Relaxed structures from a DFT study of As on O's site in Dy2O3 (Ia-3)

They can include metastable forms and reference structures, such as a clean host or a free molecule. Learned potentials proposed many of the starting structures, and made any amorphous part.

A periodic cell (AsDy64O95, charge +1), relaxed in r2SCAN:
160
Lattice="-10.5989 -10.5989 0 -10.5989 0 -10.5989 0 -10.5989 -10.5989" pbc="T T T"
O -12.058 -11.991 -20.216
O -14.849 -14.403 -19.851
O -17.245 -16.941 -19.752
Dy -12.983 -10.651 -18.655
Dy -13.591 -15.896 -18.55
Dy -15.903 -13.244 -18.24
Dy -10.576 -7.972 -18.199
O -17.243 -14.835 -17.405
O -14.558 -11.661 -17.408
O -16.854 -19.732 -17.316
O -14.869 -17.389 -17.267
O -11.724 -12.172 -17.322
O -9.183 -9.572 -17.293
O -19.502 -17.198 -17.158
O -12.248 -9.328 -17.138
O -14.401 -14.526 -16.969
Dy -18.336 -18.724 -16.081
Dy -10.726 -10.748 -16.053
Dy -13.253 -18.208 -15.897
Dy -21.067 -15.925 -15.939
Dy -15.864 -15.858 -15.89
Dy -10.607 -15.884 -15.894
Dy -18.518 -13.587 -15.902
Dy -13.305 -12.934 -15.898
Dy -15.901 -10.607 -15.9
As -10.36 -8.175 -15.056
O -17.332 -17.224 -14.859
O -12.106 -14.524 -14.853
O -9.132 -11.87 -14.861
O -14.426 -19.834 -14.85
O -14.397 -9.247 -14.847
O -11.639 -17.391 -14.536
O -16.931 -14.392 -14.514
O -14.863 -12.097 -14.515
O -6.779 -9.491 -14.457
O -14.513 -16.947 -14.397
O -19.791 -14.873 -14.409
O -9.226 -14.812 -14.395
O -11.993 -11.666 -14.438
O -11.582 -6.881 -14.345
Dy -15.893 -18.539 -13.591
Dy -10.616 -13.241 -13.584
Dy -2.981 -10.607 -13.252
Dy -18.197 -15.902 -13.231
Dy -12.903 -15.899 -13.248
Dy -13.574 -10.6 -13.24
Dy -8.26 -10.619 -13.208
Dy -12.902 -5.289 -13.221
Dy -10.592 -18.551 -12.926
Dy -5.291 -13.256 -12.914
Dy -15.892 -13.25 -12.892
Dy -10.643 -7.89 -12.447
O -11.965 -20.154 -12.118
O -9.223 -16.944 -12.122
O -14.521 -14.859 -12.083
O -17.261 -11.647 -12.083
O -6.688 -11.631 -12.142
O -11.648 -14.389 -11.972
O -20.13 -12.115 -11.973
O -9.551 -12.084 -11.971
O -12.006 -9.588 -11.975
O -14.86 -9.109 -11.96
O -4.254 -9.107 -11.991
O -6.33 -6.799 -11.958
O -9.197 -6.27 -11.967
O -11.634 -3.802 -11.967
O -12.094 -17.272 -11.663
O -17.385 -14.53 -11.627
O -6.783 -14.522 -11.646
O -14.39 -11.976 -11.635
O -3.818 -11.969 -11.642
O -9.082 -9.232 -11.626
O -12.151 -6.61 -11.504
Dy -7.95 -18.215 -10.623
Dy -15.874 -15.896 -10.584
Dy -10.6 -15.915 -10.612
Dy -13.247 -13.602 -10.587
Dy -18.531 -12.905 -10.594
Dy -7.954 -12.912 -10.607
Dy -15.899 -10.612 -10.597
Dy -5.31 -10.581 -10.619
Dy -2.635 -8.286 -10.619
Dy -13.245 -2.985 -10.611
Dy -10.612 -10.656 -10.538
Dy -13.3 -8.325 -10.532
Dy -7.899 -7.576 -10.542
Dy -10.581 -5.225 -10.522
O -9.131 -14.499 -9.609
O -17.395 -9.23 -9.556
O -12.096 -11.99 -9.522
O -6.79 -9.224 -9.544
O -14.411 -6.671 -9.541
O -3.784 -6.678 -9.54
O -9.078 -3.909 -9.512
O -9.557 -17.407 -9.269
O -6.349 -12.091 -9.257
O -1.028 -9.103 -9.265
O -14.838 -14.417 -9.206
O -16.931 -12.103 -9.211
O -3.951 -9.555 -9.153
O -11.633 -9.113 -9.2
O -9.551 -6.789 -9.198
O -11.963 -14.874 -9.095
O -9.221 -11.666 -9.083
O -14.525 -9.571 -9.082
O -6.653 -6.34 -9.072
O -11.975 -4.225 -9.078
O -9.219 -1.023 -9.09
Dy -10.601 -13.272 -8.277
Dy -5.278 -7.957 -8.28
Dy -15.885 -7.938 -8.321
Dy -10.586 -2.646 -8.304
Dy -8.22 -15.839 -8.053
Dy -18.185 -10.617 -7.949
Dy -12.906 -10.614 -7.91
Dy -7.606 -10.597 -7.944
Dy -8.274 -5.294 -7.906
Dy -2.961 -5.319 -7.931
Dy -10.596 -7.949 -7.585
Dy -5.284 -2.668 -7.592
O -14.517 -11.666 -6.766
O -9.221 -9.556 -6.791
O -1.327 -6.368 -6.751
O -11.978 -6.341 -6.792
O -6.664 -4.254 -6.761
O -9.532 -14.406 -6.671
O -11.64 -12.111 -6.658
O -6.337 -9.103 -6.669
O -4.219 -6.83 -6.654
O -9.545 -3.776 -6.655
O -6.797 -11.969 -6.358
O -12.094 -9.235 -6.322
O -9.103 -6.662 -6.32
O -3.787 -3.948 -6.338
O -6.784 -1.379 -6.337
Dy -13.222 -12.944 -5.285
Dy -10.586 -10.612 -5.291
Dy -7.941 -8.293 -5.294
Dy -2.64 -7.695 -5.333
Dy -5.271 -5.312 -5.285
Dy -7.942 -2.973 -5.286
Dy -5.292 -0.03 -5.289
O -9.09 -11.984 -4.257
O -6.774 -6.673 -4.256
O -1.444 -4 -4.269
O -9.546 -9.115 -3.933
O -6.333 -3.804 -3.927
O -4.242 -1.512 -3.924
O -11.96 -11.68 -3.794
O -6.665 -9.556 -3.804
O -3.868 -6.374 -3.812
Dy -10.572 -13.27 -2.996
Dy -5.287 -7.958 -2.995
Dy -8.278 -10.609 -2.655
Dy -7.604 -5.299 -2.658
O -3.908 -4.253 -1.531
O -6.334 -6.79 -1.394
O -9.089 -9.231 -1.071
Dy -10.584 -10.592 -0.021
Dy -5.282 -5.308 -0.028

A periodic cell (AsDy64O95, charge +3), relaxed in r2SCAN:
160
Lattice="-10.5989 -10.5989 0 -10.5989 0 -10.5989 0 -10.5989 -10.5989" pbc="T T T"
O -12.111 -11.967 -20.147
O -14.864 -14.421 -19.825
O -17.249 -16.953 -19.701
Dy -12.967 -10.599 -18.593
Dy -13.594 -15.902 -18.545
Dy -15.91 -13.258 -18.206
Dy -10.614 -7.927 -18.21
O -17.265 -14.86 -17.384
O -14.549 -11.652 -17.391
O -16.895 -19.687 -17.291
O -14.866 -17.385 -17.272
O -11.716 -12.173 -17.294
O -9.187 -9.516 -17.3
O -12.076 -9.28 -16.957
O -19.702 -17.282 -16.926
O -14.392 -14.526 -16.933
Dy -10.591 -10.741 -16.209
Dy -18.375 -18.825 -16.03
Dy -13.264 -18.217 -15.902
Dy -15.889 -15.886 -15.887
Dy -10.627 -15.891 -15.912
Dy -18.555 -13.584 -15.896
Dy -13.329 -12.941 -15.911
O -14.456 -19.826 -14.85
O -17.383 -17.256 -14.864
O -14.486 -9.21 -14.894
O -12.083 -14.455 -14.812
O -9.164 -11.912 -14.837
O -11.664 -17.372 -14.535
O -16.95 -14.4 -14.521
O -14.918 -12.107 -14.539
O -11.58 -6.805 -14.538
O -14.538 -16.953 -14.388
O -19.839 -14.857 -14.403
O -9.225 -14.85 -14.394
O -12.074 -11.474 -14.424
O -6.832 -9.523 -14.432
Dy -15.91 -18.539 -13.576
Dy -10.529 -13.355 -13.498
As -10.926 -10.44 -13.416
Dy -18.197 -15.865 -13.258
Dy -13.919 -10.593 -13.267
Dy -12.925 -5.259 -13.269
Dy -12.921 -15.901 -13.242
Dy -2.989 -10.593 -13.249
Dy -8.139 -10.777 -13.135
Dy -10.606 -18.537 -12.916
Dy -15.943 -13.276 -12.882
Dy -5.245 -13.287 -12.917
Dy -10.623 -7.68 -12.83
O -12.081 -9.505 -12.323
O -11.981 -20.137 -12.096
O -9.232 -16.932 -12.087
O -14.542 -14.855 -12.088
O -6.575 -11.696 -12.067
O -17.285 -11.633 -12.088
O -9.214 -6.264 -12.068
O -20.171 -12.091 -11.958
O -14.906 -9.094 -11.964
O -4.266 -9.096 -11.972
O -6.365 -6.782 -11.977
O -11.65 -3.807 -11.968
O -11.652 -14.415 -11.949
O -9.311 -12.36 -11.861
O -9.147 -9.23 -11.816
O -3.773 -11.974 -11.652
O -12.103 -17.263 -11.645
O -6.729 -14.572 -11.645
O -17.417 -14.512 -11.634
O -14.456 -11.982 -11.622
O -12.09 -6.673 -11.635
Dy -10.619 -21.181 -10.605
Dy -7.955 -18.213 -10.602
Dy -10.604 -15.922 -10.577
Dy -13.266 -13.605 -10.593
Dy -18.572 -12.894 -10.6
Dy -15.946 -10.61 -10.565
Dy -5.26 -10.602 -10.579
Dy -13.285 -8.302 -10.581
Dy -2.657 -8.27 -10.607
Dy -7.941 -7.601 -10.603
Dy -15.876 -5.333 -10.608
Dy -5.311 -5.297 -10.591
Dy -10.596 -5.244 -10.555
Dy -13.255 -2.99 -10.594
Dy -7.829 -13.049 -10.491
Dy -10.5 -10.733 -10.539
O -12.057 -11.986 -9.602
O -6.824 -9.234 -9.599
O -14.359 -6.702 -9.561
O -3.825 -6.663 -9.554
O -9.091 -14.577 -9.507
O -17.401 -9.228 -9.531
O -9.112 -3.912 -9.54
O -11.604 -9.15 -9.329
O -9.548 -17.416 -9.213
O -14.87 -14.4 -9.22
O -16.974 -12.09 -9.209
O -6.29 -12.061 -9.188
O -1.066 -9.097 -9.217
O -9.563 -6.796 -9.247
O -11.984 -14.86 -9.091
O -9.214 -11.676 -9.081
O -14.512 -9.556 -9.126
O -3.943 -9.532 -9.097
O -6.7 -6.352 -9.114
O -11.98 -4.255 -9.097
O -9.255 -1.014 -9.054
Dy -10.598 -13.292 -8.274
Dy -15.872 -7.941 -8.311
Dy -5.316 -7.936 -8.294
Dy -10.611 -2.669 -8.315
Dy -18.199 -10.615 -7.963
Dy -12.901 -10.617 -7.971
Dy -7.613 -10.587 -7.955
Dy -8.269 -15.921 -7.934
Dy -8.301 -5.301 -7.941
Dy -3.004 -5.306 -7.947
Dy -10.615 -7.95 -7.634
Dy -5.308 -2.662 -7.606
O -14.543 -11.632 -6.808
O -9.248 -9.541 -6.816
O -1.382 -6.368 -6.792
O -11.986 -6.344 -6.797
O -6.691 -4.252 -6.783
O -9.545 -14.412 -6.667
O -11.659 -12.104 -6.696
O -6.38 -9.091 -6.692
O -4.254 -6.813 -6.667
O -9.566 -3.776 -6.664
O -6.824 -11.972 -6.361
O -12.121 -9.23 -6.39
O -9.139 -6.66 -6.356
O -3.817 -3.926 -6.349
O -6.82 -1.363 -6.328
Dy -5.366 -10.585 -5.353
Dy -10.601 -15.867 -5.323
Dy -13.25 -12.905 -5.312
Dy -10.608 -10.599 -5.314
Dy -7.987 -8.278 -5.307
Dy -2.654 -7.631 -5.303
Dy -5.299 -5.299 -5.307
Dy -7.944 -3.001 -5.306
Dy -5.285 -0.03 -5.301
O -9.119 -11.969 -4.256
O -6.809 -6.659 -4.263
O -1.51 -3.928 -4.262
O -9.58 -9.101 -3.939
O -6.349 -3.797 -3.928
O -4.262 -1.494 -3.938
O -11.982 -11.64 -3.82
O -6.697 -9.547 -3.816
O -3.907 -6.349 -3.819
Dy -10.608 -13.236 -2.99
Dy -5.349 -7.913 -3.021
Dy -8.309 -10.589 -2.654
Dy -7.604 -5.303 -2.639
O -3.903 -4.275 -1.494
O -6.353 -6.805 -1.377
O -9.116 -9.219 -1.047

A periodic cell (AsDy64O95, atomic moments summing to 0.8 μB), relaxed in r2SCAN:
160
Lattice="-10.5989 -10.5989 0 -10.5989 0 -10.5989 0 -10.5989 -10.5989" pbc="T T T"
O -12.066 -11.975 -20.208
O -14.863 -14.397 -19.831
O -17.268 -16.946 -19.73
Dy -12.966 -10.629 -18.627
Dy -13.602 -15.891 -18.546
Dy -15.914 -13.237 -18.225
Dy -10.56 -7.993 -18.196
O -9.17 -9.624 -17.499
O -17.255 -14.84 -17.402
O -14.56 -11.648 -17.405
O -16.824 -19.783 -17.344
O -14.871 -17.396 -17.266
O -11.729 -12.178 -17.344
O -19.536 -17.229 -17.122
O -12.189 -9.319 -17.088
O -14.407 -14.522 -16.962
Dy -18.325 -18.762 -16.113
Dy -10.636 -10.761 -16.097
Dy -13.255 -18.208 -15.895
Dy -15.871 -15.865 -15.891
Dy -10.607 -15.882 -15.895
Dy -18.542 -13.603 -15.897
Dy -13.288 -12.921 -15.905
Dy -15.899 -10.602 -15.889
Dy -10.485 -5.421 -15.835
O -14.411 -19.84 -14.852
O -17.325 -17.248 -14.878
O -12.105 -14.525 -14.855
O -9.1 -11.91 -14.864
As -10.087 -8.425 -14.879
O -14.398 -9.246 -14.832
O -11.636 -17.392 -14.535
O -16.933 -14.406 -14.516
O -14.856 -12.1 -14.519
O -11.972 -11.669 -14.463
O -6.722 -9.523 -14.464
O -14.51 -16.948 -14.397
O -19.789 -14.868 -14.383
O -9.228 -14.825 -14.396
O -11.71 -6.753 -14.321
Dy -15.893 -18.554 -13.6
Dy -10.607 -13.231 -13.592
Dy -13.548 -10.598 -13.251
Dy -18.2 -15.93 -13.234
Dy -12.898 -15.899 -13.249
Dy -8.308 -10.552 -13.239
Dy -2.984 -10.608 -13.247
Dy -12.932 -5.257 -13.217
Dy -10.593 -18.553 -12.919
Dy -15.883 -13.264 -12.902
Dy -5.319 -13.234 -12.906
Dy -10.694 -7.831 -12.446
O -11.963 -20.157 -12.113
O -9.223 -16.947 -12.117
O -14.514 -14.87 -12.08
O -17.254 -11.661 -12.102
O -6.714 -11.598 -12.135
O -11.64 -14.39 -11.974
O -20.128 -12.111 -11.98
O -9.57 -12.055 -11.979
O -12.028 -9.571 -11.956
O -14.863 -9.114 -11.961
O -4.25 -9.103 -11.987
O -6.335 -6.82 -11.959
O -11.651 -3.768 -11.95
O -9.206 -6.242 -11.942
O -12.094 -17.273 -11.659
O -17.373 -14.553 -11.638
O -6.813 -14.508 -11.643
O -14.373 -11.986 -11.65
O -3.834 -11.954 -11.634
O -9.119 -9.202 -11.584
O -12.203 -6.564 -11.467
Dy -7.952 -18.215 -10.613
Dy -10.596 -15.911 -10.608
Dy -5.307 -15.887 -10.61
Dy -13.24 -13.609 -10.582
Dy -18.527 -12.927 -10.614
Dy -7.972 -12.887 -10.611
Dy -21.176 -10.597 -10.611
Dy -15.884 -10.627 -10.616
Dy -5.326 -10.568 -10.616
Dy -2.636 -8.291 -10.612
Dy -5.27 -5.313 -10.583
Dy -13.267 -2.969 -10.598
Dy -10.619 -10.632 -10.539
Dy -13.313 -8.314 -10.529
Dy -7.921 -7.573 -10.538
Dy -10.602 -5.212 -10.516
O -9.13 -14.495 -9.595
O -17.377 -9.239 -9.589
O -12.1 -11.993 -9.514
O -6.795 -9.215 -9.528
O -14.436 -6.662 -9.533
O -3.778 -6.686 -9.528
O -9.077 -3.919 -9.515
O -9.562 -17.402 -9.264
O -6.357 -12.086 -9.251
O -1.035 -9.104 -9.261
O -14.824 -14.442 -9.205
O -16.905 -12.144 -9.246
O -11.649 -9.103 -9.188
O -9.564 -6.78 -9.186
O -11.957 -14.883 -9.089
O -9.231 -11.661 -9.074
O -14.527 -9.576 -9.087
O -3.951 -9.555 -9.141
O -6.649 -6.341 -9.065
O -11.989 -4.21 -9.065
O -9.199 -1.062 -9.13
Dy -10.601 -13.281 -8.257
Dy -5.27 -7.955 -8.26
Dy -15.89 -7.946 -8.326
Dy -10.583 -2.642 -8.312
Dy -8.257 -15.848 -8.02
Dy -18.152 -10.643 -7.99
Dy -12.908 -10.616 -7.911
Dy -7.61 -10.596 -7.936
Dy -8.276 -5.297 -7.909
Dy -2.94 -5.343 -7.908
Dy -10.604 -7.945 -7.582
Dy -5.273 -2.69 -7.598
O -14.51 -11.684 -6.777
O -9.227 -9.55 -6.788
O -11.984 -6.337 -6.789
O -6.657 -4.271 -6.765
O -11.637 -12.102 -6.652
O -6.342 -9.103 -6.659
O -1.311 -6.389 -6.719
O -9.544 -3.775 -6.658
O -9.552 -14.433 -6.646
O -4.195 -6.842 -6.632
O -6.772 -1.404 -6.351
O -6.806 -11.97 -6.345
O -12.097 -9.233 -6.319
O -9.106 -6.661 -6.316
O -3.78 -3.96 -6.334
Dy -13.216 -12.947 -5.284
Dy -10.592 -10.608 -5.287
Dy -7.946 -8.293 -5.288
Dy -2.573 -7.684 -5.252
Dy -5.265 -5.331 -5.281
Dy -7.928 -2.988 -5.288
Dy -5.286 -0.047 -5.294
O -9.095 -11.981 -4.258
O -6.789 -6.676 -4.252
O -1.445 -3.966 -4.257
O -9.549 -9.114 -3.927
O -6.331 -3.81 -3.922
O -4.235 -1.521 -3.919
O -11.962 -11.664 -3.792
O -6.67 -9.556 -3.8
O -3.918 -6.358 -3.781
Dy -10.58 -13.269 -2.996
Dy -5.291 -7.956 -2.984
Dy -8.28 -10.613 -2.654
Dy -7.605 -5.298 -2.655
O -3.956 -4.216 -1.496
O -6.34 -6.783 -1.38
O -9.09 -9.231 -1.067

A periodic cell (AsDy64O95, charge +2, atomic moments summing to 0.7 μB), relaxed in r2SCAN:
160
Lattice="-10.5989 -10.5989 0 -10.5989 0 -10.5989 0 -10.5989 -10.5989" pbc="T T T"
O -12.07 -11.987 -20.198
O -14.849 -14.403 -19.846
O -17.252 -16.939 -19.729
Dy -12.984 -10.648 -18.64
Dy -13.588 -15.896 -18.549
Dy -15.907 -13.248 -18.235
Dy -10.598 -7.963 -18.193
O -17.253 -14.84 -17.397
O -14.555 -11.664 -17.405
O -16.834 -19.73 -17.321
O -14.87 -17.388 -17.269
O -11.712 -12.187 -17.32
O -9.174 -9.543 -17.256
O -12.234 -9.35 -17.066
O -19.559 -17.19 -17.04
O -14.402 -14.527 -16.964
Dy -18.273 -18.773 -16.075
Dy -10.698 -10.809 -16.075
Dy -13.251 -18.208 -15.897
Dy -15.863 -15.859 -15.889
Dy -10.609 -15.885 -15.895
Dy -18.514 -13.573 -15.897
Dy -13.311 -12.936 -15.893
As -10.409 -8.113 -15.189
O -17.334 -17.233 -14.855
O -9.121 -11.879 -14.86
O -14.41 -9.236 -14.857
O -14.426 -19.834 -14.844
O -12.106 -14.516 -14.845
O -11.64 -17.388 -14.532
O -16.937 -14.388 -14.516
O -14.861 -12.092 -14.517
O -6.781 -9.492 -14.462
O -14.515 -16.947 -14.393
O -19.818 -14.872 -14.427
O -9.227 -14.813 -14.394
O -11.974 -11.639 -14.446
O -11.556 -6.917 -14.38
Dy -15.883 -18.534 -13.581
Dy -10.614 -13.249 -13.579
Dy -13.588 -10.598 -13.25
Dy -18.198 -15.888 -13.243
Dy -12.902 -15.899 -13.244
Dy -8.234 -10.651 -13.199
Dy -2.978 -10.604 -13.244
Dy -12.921 -5.274 -13.208
Dy -10.594 -18.547 -12.918
Dy -5.287 -13.261 -12.911
Dy -15.895 -13.244 -12.894
Dy -10.629 -7.89 -12.488
O -11.967 -20.15 -12.102
O -9.224 -16.941 -12.101
O -14.523 -14.852 -12.089
O -17.266 -11.642 -12.084
O -6.673 -11.642 -12.132
O -11.641 -14.391 -11.965
O -20.141 -12.106 -11.962
O -9.538 -12.094 -11.973
O -11.989 -9.576 -12.023
O -14.854 -9.107 -11.97
O -4.255 -9.106 -11.98
O -6.337 -6.787 -11.968
O -9.203 -6.282 -12.002
O -11.642 -3.801 -11.969
O -9.075 -9.233 -11.671
O -12.093 -17.269 -11.65
O -17.395 -14.521 -11.637
O -6.78 -14.524 -11.646
O -14.391 -11.97 -11.643
O -3.814 -11.972 -11.643
O -12.134 -6.623 -11.544
Dy -7.951 -18.213 -10.611
Dy -15.886 -15.888 -10.597
Dy -10.602 -15.913 -10.601
Dy -13.251 -13.595 -10.596
Dy -18.533 -12.899 -10.597
Dy -7.946 -12.923 -10.595
Dy -10.606 -10.651 -10.558
Dy -15.899 -10.607 -10.604
Dy -5.301 -10.589 -10.609
Dy -2.641 -8.283 -10.611
Dy -7.9 -7.577 -10.558
Dy -13.248 -2.984 -10.602
Dy -13.292 -8.322 -10.55
Dy -10.58 -5.229 -10.535
O -9.115 -14.513 -9.584
O -17.391 -9.227 -9.55
O -6.798 -9.226 -9.557
O -14.4 -6.67 -9.552
O -3.8 -6.672 -9.55
O -12.093 -11.977 -9.543
O -9.082 -3.91 -9.525
O -6.349 -12.092 -9.25
O -9.552 -17.405 -9.225
O -14.848 -14.405 -9.218
O -16.938 -12.091 -9.211
O -11.626 -9.11 -9.222
O -1.042 -9.103 -9.233
O -9.553 -6.791 -9.216
O -11.968 -14.862 -9.093
O -9.222 -11.654 -9.1
O -14.516 -9.568 -9.097
O -3.951 -9.553 -9.139
O -6.666 -6.336 -9.089
O -11.973 -4.236 -9.089
O -9.226 -1.017 -9.075
Dy -10.604 -13.247 -8.3
Dy -5.302 -7.954 -8.298
Dy -15.867 -7.935 -8.332
Dy -10.585 -2.66 -8.315
Dy -8.236 -15.856 -8.019
Dy -18.183 -10.619 -7.957
Dy -2.986 -5.3 -7.956
Dy -12.902 -10.607 -7.924
Dy -7.61 -10.595 -7.946
Dy -8.279 -5.294 -7.916
Dy -10.597 -7.947 -7.594
Dy -5.289 -2.66 -7.6
O -14.517 -11.658 -6.773
O -9.224 -9.553 -6.792
O -1.363 -6.358 -6.765
O -11.977 -6.34 -6.791
O -6.667 -4.25 -6.768
O -9.535 -14.371 -6.687
O -11.642 -12.11 -6.665
O -6.341 -9.1 -6.674
O -4.26 -6.812 -6.675
O -9.546 -3.774 -6.659
O -6.799 -11.966 -6.358
O -12.096 -9.233 -6.333
O -9.105 -6.659 -6.33
O -3.793 -3.939 -6.342
O -6.786 -1.371 -6.337
Dy -10.538 -15.793 -5.398
Dy -2.726 -7.67 -5.378
Dy -13.233 -12.927 -5.293
Dy -10.588 -10.605 -5.293
Dy -5.312 -10.605 -5.305
Dy -7.946 -8.287 -5.296
Dy -5.29 -5.293 -5.287
Dy -7.941 -2.979 -5.291
Dy -5.273 -0.04 -5.288
O -6.776 -6.666 -4.252
O -1.473 -3.988 -4.259
O -9.093 -11.979 -4.247
O -9.55 -9.108 -3.93
O -6.336 -3.8 -3.925
O -4.245 -1.51 -3.923
O -11.964 -11.674 -3.796
O -6.668 -9.55 -3.802
O -3.857 -6.375 -3.828
Dy -10.577 -13.251 -2.984
Dy -5.298 -7.954 -2.992
Dy -8.283 -10.597 -2.651
Dy -7.61 -5.299 -2.65
O -3.912 -4.261 -1.524
O -6.338 -6.792 -1.382
O -9.096 -9.226 -1.056
Dy -10.589 -10.586 -0.011
Dy -5.293 -5.305 -0.015

A periodic cell (AsDy64O95, charge +5), relaxed in r2SCAN:
160
Lattice="-10.5989 -10.5989 0 -10.5989 0 -10.5989 0 -10.5989 -10.5989" pbc="T T T"
O -12.13 -11.974 -20.138
O -14.879 -14.421 -19.829
O -17.272 -16.94 -19.71
Dy -12.962 -10.605 -18.582
Dy -13.608 -15.901 -18.548
Dy -15.915 -13.276 -18.198
Dy -10.607 -7.936 -18.204
O -17.274 -14.864 -17.386
O -14.547 -11.667 -17.39
O -16.878 -19.696 -17.31
O -14.883 -17.378 -17.271
O -11.704 -12.183 -17.271
O -9.163 -9.515 -17.267
O -19.692 -17.264 -16.952
O -14.401 -14.523 -16.94
O -12.031 -9.319 -16.901
Dy -10.536 -10.785 -16.232
Dy -18.333 -18.76 -16.089
Dy -13.278 -18.215 -15.898
Dy -15.897 -15.873 -15.883
Dy -18.567 -13.581 -15.895
Dy -13.356 -12.951 -15.935
O -17.377 -17.235 -14.853
O -14.453 -9.238 -14.882
O -14.458 -19.823 -14.839
O -12.105 -14.482 -14.846
O -9.134 -11.909 -14.784
O -11.671 -17.379 -14.537
O -16.949 -14.381 -14.519
O -14.876 -12.113 -14.528
O -6.809 -9.464 -14.468
O -11.54 -6.863 -14.544
O -14.538 -16.939 -14.384
O -19.841 -14.862 -14.409
O -9.207 -14.909 -14.428
O -11.971 -11.541 -14.258
Dy -15.891 -18.507 -13.571
Dy -10.605 -13.505 -13.637
As -10.861 -10.477 -13.375
Dy -12.936 -5.271 -13.264
Dy -12.934 -15.933 -13.227
Dy -18.191 -15.843 -13.25
Dy -13.902 -10.614 -13.241
Dy -8.053 -10.636 -13.227
Dy -3.006 -10.604 -13.248
Dy -10.615 -18.555 -12.919
Dy -15.936 -13.276 -12.868
Dy -5.277 -13.306 -12.926
Dy -10.585 -7.646 -12.798
O -10.149 -11.67 -12.272
O -11.966 -9.686 -12.24
O -12 -20.15 -12.086
O -9.242 -16.944 -12.091
O -14.507 -14.84 -12.071
O -17.285 -11.637 -12.08
O -9.211 -6.233 -12.051
O -11.587 -14.42 -11.962
O -6.752 -11.739 -12.042
O -14.872 -9.099 -11.968
O -4.3 -9.114 -11.964
O -6.351 -6.763 -11.974
O -11.674 -3.824 -11.959
O -20.177 -12.101 -11.947
O -9.121 -9.185 -11.855
O -3.848 -11.983 -11.654
O -12.119 -17.274 -11.641
O -6.787 -14.555 -11.642
O -17.399 -14.509 -11.621
O -14.459 -11.978 -11.606
O -12.086 -6.709 -11.642
Dy -7.967 -18.222 -10.607
Dy -15.885 -15.882 -10.582
Dy -10.613 -15.95 -10.572
Dy -13.237 -13.572 -10.594
Dy -18.573 -12.901 -10.593
Dy -15.955 -10.612 -10.558
Dy -5.269 -10.59 -10.573
Dy -0.025 -10.59 -10.6
Dy -13.346 -8.26 -10.557
Dy -2.662 -8.284 -10.599
Dy -7.911 -7.571 -10.592
Dy -15.907 -5.321 -10.609
Dy -13.277 -2.988 -10.596
Dy -7.803 -13.017 -10.451
Dy -10.61 -5.24 -10.535
Dy -10.547 -10.497 -10.327
O -9.105 -14.538 -9.555
O -12.045 -11.905 -9.564
O -6.84 -9.246 -9.596
O -14.394 -6.677 -9.569
O -17.414 -9.228 -9.534
O -3.819 -6.672 -9.546
O -9.121 -3.923 -9.533
O -11.697 -9.033 -9.254
O -9.555 -17.415 -9.21
O -14.835 -14.385 -9.225
O -16.972 -12.092 -9.203
O -6.32 -12.125 -9.21
O -9.182 -11.685 -9.189
O -1.08 -9.103 -9.196
O -9.564 -6.816 -9.244
O -11.976 -14.835 -9.096
O -3.96 -9.563 -9.096
O -14.54 -9.539 -9.114
O -6.686 -6.347 -9.109
O -11.998 -4.255 -9.096
O -9.264 -1.02 -9.038
Dy -10.617 -13.275 -8.28
Dy -15.899 -7.926 -8.315
Dy -5.309 -7.935 -8.286
Dy -10.615 -2.682 -8.313
Dy -8.285 -15.898 -7.955
Dy -18.192 -10.624 -7.963
Dy -12.953 -10.597 -7.917
Dy -7.608 -10.583 -7.933
Dy -8.292 -5.304 -7.943
Dy -2.989 -5.309 -7.947
Dy -10.621 -7.928 -7.594
Dy -5.301 -2.674 -7.611
O -14.551 -11.647 -6.794
O -9.263 -9.575 -6.846
O -1.374 -6.385 -6.795
O -11.998 -6.341 -6.796
O -6.685 -4.259 -6.783
O -9.558 -14.402 -6.683
O -11.676 -12.104 -6.687
O -6.377 -9.11 -6.693
O -4.241 -6.829 -6.669
O -9.563 -3.78 -6.657
O -6.818 -11.975 -6.367
O -12.127 -9.227 -6.358
O -9.128 -6.675 -6.356
O -3.814 -3.941 -6.35
O -6.82 -1.366 -6.316
Dy -10.599 -15.869 -5.325
Dy -13.256 -12.926 -5.297
Dy -15.869 -10.626 -5.32
Dy -10.623 -10.612 -5.295
Dy -5.36 -10.593 -5.339
Dy -7.979 -8.298 -5.3
Dy -2.644 -7.647 -5.304
Dy -10.616 -5.341 -5.342
Dy -5.286 -5.322 -5.312
Dy -7.915 -3.022 -5.313
O -6.797 -6.689 -4.271
O -1.516 -3.955 -4.254
O -9.129 -11.977 -4.248
O -9.576 -9.106 -3.943
O -6.347 -3.832 -3.926
O -4.293 -1.498 -3.932
O -11.999 -11.662 -3.807
O -6.686 -9.565 -3.814
O -3.891 -6.373 -3.826
Dy -10.613 -13.249 -2.977
Dy -5.337 -7.931 -3.024
Dy -8.31 -10.602 -2.648
Dy -7.6 -5.349 -2.65
O -3.931 -4.278 -1.515
O -6.348 -6.816 -1.38
O -9.131 -9.23 -1.046
